Computed properties of SnGeSi10 (P3m1)

The starting structure is that of Si (Fd-3m), with 1/12 of the Si replaced by Sn and 1/12 of the Si replaced by Ge in one ordered arrangement.

Method
r2SCAN: meta-GGA DFT (VASP), gave the structure
HSE06: hybrid DFT (VASP), at the r2SCAN geometry
PBEsol: plane-wave DFT (VASP), relaxed for itself

Computing times, on virtual CPUs of a shared Intel Xeon server
Method | k-points | One run
r2SCAN (VASP) | 7×7×1 | not given
PBEsol (VASP) | 7×7×1 | not given
MS2 (GPAW) | 7×7×1 | 3.5 min on 2 CPUs
MS0 (VASP) | 7×7×1 | not given
HSE06 (VASP) | 8×8×1 | not given
sX-LDA (VASP) | 4×4×1 | not given
One run is the wall time to compute the 12-atom cell from scratch, at fixed geometry with those k-points, plus any analysis of its bands, orbitals and charges, which differs between methods. HSE06 (VASP) takes its exact exchange from every second k-point along each axis.

The HSE06 k-mesh misses a band edge, which was reached by a step of 0.19 eV along the r2SCAN bands.

Structure
data_SnGeSi10
_symmetry_space_group_name_H-M 'P3m1'
_symmetry_Int_Tables_number 156
_cell_length_a 3.923
_cell_length_b 3.923
_cell_length_c 19.254
_cell_angle_alpha 90
_cell_angle_beta 90
_cell_angle_gamma 120
loop_
_atom_site_label
_atom_site_fract_x
_atom_site_fract_y
_atom_site_fract_z
Si1 0 0 0.1316
Si2 0.3333 0.6667 0.2928
Si3 0 0 0.2536
Si4 0.6667 0.3333 0.4544
Si5 0.3333 0.6667 0.4151
Si6 0 0 0.616
Si7 0.6667 0.3333 0.5768
Si8 0 0 0.7373
Si9 0.6667 0.3333 0.9649
Si10 0.3333 0.6667 0.9262
Ge1 0.6667 0.3333 0.0899
Sn1 0.3333 0.6667 0.7915

Properties
Property | Method and value
Band gap (eV) | r2SCAN gives 0.12, HSE06 gives 0.48, PBEsol gives 0.00
Formation energy (eV/atom) | r2SCAN gives 0.066, PBEsol gives 0.059
Volume per atom (Å³) | r2SCAN gives 21.39, PBEsol gives 21.28
Bulk modulus (GPa) | r2SCAN gives 87, PBEsol gives 84

Stability
At 0 K, PBEsol finds no imaginary vibration at the zone centre. In r2SCAN it is unstable against its elements.